Relaxed structures: Li2CO3

Biaxial strain was applied to Li2CO3 in the (100) plane. Positive strain is tensile. The atoms and the rest of the lattice relaxed, so that the only stress is the imposed one.

Li2CO3 (C2/c), relaxed in PBE (VASP):
{"group": "C2/c", "cell": {"a": 8.373, "b": 5.016, "c": 6.32, "beta": 114.07}, "sites": [["C", "4e", 0, 0.0654, 0.25], ["Li", "8f", 0.1984, 0.4489, 0.8391], ["O", "4e", 0, 0.3217, 0.25], ["O", "8f", 0.1475, 0.0651, 0.815]]}

Li2CO3 (C2/c), relaxed in PBE+D4 (CP2K):
{"group": "C2/c", "cell": {"a": 8.478, "b": 5.045, "c": 6.206, "beta": 114.92}, "sites": [["C", "4e", 0, 0.0656, 0.25], ["Li", "8f", 0.1947, 0.4469, 0.8306], ["O", "4e", 0, 0.3217, 0.25], ["O", "8f", 0.1468, 0.0647, 0.8133]]}

Li2CO3 (C2/c), -0.75% biaxial strain in the (100) plane, relaxed in PBE (VASP):
{"group": "C2/c", "cell": {"a": 8.393, "b": 4.978, "c": 6.272, "beta": 113.72}, "sites": [["C", "4e", 0, 0.0659, 0.25], ["Li", "8f", 0.1986, 0.4495, 0.8394], ["O", "4e", 0, 0.324, 0.25], ["O", "8f", 0.1469, 0.0652, 0.815]]}

Li2CO3 (C2/c), -0.75% biaxial strain in the (100) plane, relaxed in PBE+D4 (CP2K):
{"group": "C2/c", "cell": {"a": 8.509, "b": 5.007, "c": 6.16, "beta": 114.72}, "sites": [["C", "4e", 0, 0.0661, 0.25], ["Li", "8f", 0.1949, 0.4473, 0.8303], ["O", "4e", 0, 0.324, 0.25], ["O", "8f", 0.1461, 0.0648, 0.8131]]}

Li2CO3 (C2/c), -1.5% biaxial strain in the (100) plane, relaxed in PBE (VASP):
{"group": "C2/c", "cell": {"a": 8.414, "b": 4.941, "c": 6.224, "beta": 113.38}, "sites": [["C", "4e", 0, 0.0665, 0.25], ["Li", "8f", 0.1989, 0.4501, 0.8398], ["O", "4e", 0, 0.3264, 0.25], ["O", "8f", 0.1462, 0.0653, 0.8149]]}

Li2CO3 (C2/c), -1.5% biaxial strain in the (100) plane, relaxed in PBE+D4 (CP2K):
{"group": "C2/c", "cell": {"a": 8.547, "b": 4.969, "c": 6.114, "beta": 114.67}, "sites": [["C", "4e", 0, 0.0674, 0.25], ["Li", "8f", 0.195, 0.447, 0.8292], ["O", "4e", 0, 0.3271, 0.25], ["O", "8f", 0.1454, 0.0642, 0.813]]}

Li2CO3 (C2/c), -2.25% biaxial strain in the (100) plane, relaxed in PBE (VASP):
{"group": "C2/c", "cell": {"a": 8.434, "b": 4.903, "c": 6.177, "beta": 113.01}, "sites": [["C", "4e", 0, 0.0668, 0.25], ["Li", "8f", 0.1992, 0.451, 0.8402], ["O", "4e", 0, 0.3286, 0.25], ["O", "8f", 0.1456, 0.0656, 0.815]]}

Li2CO3 (C2/c), -2.25% biaxial strain in the (100) plane, relaxed in PBE+D4 (CP2K):
{"group": "C2/c", "cell": {"a": 8.59, "b": 4.931, "c": 6.068, "beta": 114.71}, "sites": [["C", "4e", 0, 0.0689, 0.75], ["Li", "8f", 0.1951, 0.4467, 0.3277], ["O", "4e", 0, 0.3304, 0.75], ["O", "8f", 0.1448, 0.0634, 0.313]]}

Li2CO3 (C2/c), -2.25% biaxial strain in the (100) plane, other dimensions held, relaxed in PBE (VASP):
{"group": "C2/c", "cell": {"a": 8.342, "b": 4.903, "c": 6.178, "beta": 113.59}, "sites": [["C", "4e", 0, 0.0675, 0.25], ["Li", "8f", 0.1993, 0.4492, 0.8399], ["O", "4e", 0, 0.329, 0.25], ["O", "8f", 0.1474, 0.0652, 0.8147]]}

Li2CO3 (C2/c), -2.25% biaxial strain in the (100) plane, other dimensions held, relaxed in PBE+D4 (CP2K):
{"group": "C2/c", "cell": {"a": 8.443, "b": 4.931, "c": 6.068, "beta": 114.38}, "sites": [["C", "4e", 0, 0.0678, 0.25], ["Li", "8f", 0.1956, 0.447, 0.8309], ["O", "4e", 0, 0.329, 0.25], ["O", "8f", 0.1467, 0.0647, 0.8133]]}
